Relaxed structures: CsScMnI6

Biaxial strain was applied to CsScMnI6 in the (0001) plane. Positive strain is tensile. The atoms and the rest of the lattice relaxed, so that the only stress is the imposed one.

CsScMnI6 (P312), spin-polarized, relaxed in PBEsol (VASP):
{"group": "P312", "cell": {"a": 7.318, "c": 8.74}, "sites": [["Cs", "1c", "1/3", "2/3", 0], ["I", "6l", 0.3347, 0.029, 0.6873], ["Mn", "1f", "2/3", "1/3", 0.5], ["Sc", "1b", 0, 0, 0.5]]}

CsScMnI6 (P312), -3% biaxial strain in the (0001) plane, spin-polarized, relaxed in PBEsol (VASP):
{"group": "P312", "cell": {"a": 7.098, "c": 9.031}, "sites": [["Cs", "1c", "1/3", "2/3", 0], ["I", "6l", 0.3352, 0.0171, 0.6832], ["Mn", "1f", "2/3", "1/3", 0.5], ["Sc", "1b", 0, 0, 0.5]]}

CsScMnI6 (P312), -1.5% biaxial strain in the (0001) plane, spin-polarized, relaxed in PBEsol (VASP):
{"group": "P312", "cell": {"a": 7.208, "c": 8.891}, "sites": [["Cs", "1c", "1/3", "2/3", 0], ["I", "6l", 0.3349, 0.0228, 0.6849], ["Mn", "1f", "2/3", "1/3", 0.5], ["Sc", "1b", 0, 0, 0.5]]}

CsScMnI6 (P312), +1.5% biaxial strain in the (0001) plane, spin-polarized, relaxed in PBEsol (VASP):
{"group": "P312", "cell": {"a": 7.427, "c": 8.572}, "sites": [["Cs", "1c", "1/3", "2/3", 0], ["I", "6l", 0.3344, 0.0356, 0.6904], ["Mn", "1f", "2/3", "1/3", 0.5], ["Sc", "1b", 0, 0, 0.5]]}

CsScMnI6 (P312), +3% biaxial strain in the (0001) plane, spin-polarized, relaxed in PBEsol (VASP):
{"group": "P312", "cell": {"a": 7.537, "c": 8.381}, "sites": [["Cs", "1c", "1/3", "2/3", 0], ["I", "6l", 0.334, 0.0427, 0.6947], ["Mn", "1f", "2/3", "1/3", 0.5], ["Sc", "1b", 0, 0, 0.5]]}

CsScMnI6 (P312), +3% biaxial strain in the (0001) plane, other dimensions held, spin-polarized, relaxed in PBEsol (VASP):
{"group": "P312", "cell": {"a": 7.537, "c": 8.739}, "sites": [["Cs", "1c", "1/3", "2/3", 0], ["I", "6l", 0.3337, 0.0389, 0.6863], ["Mn", "1f", "2/3", "1/3", 0.5], ["Sc", "1b", 0, 0, 0.5]]}
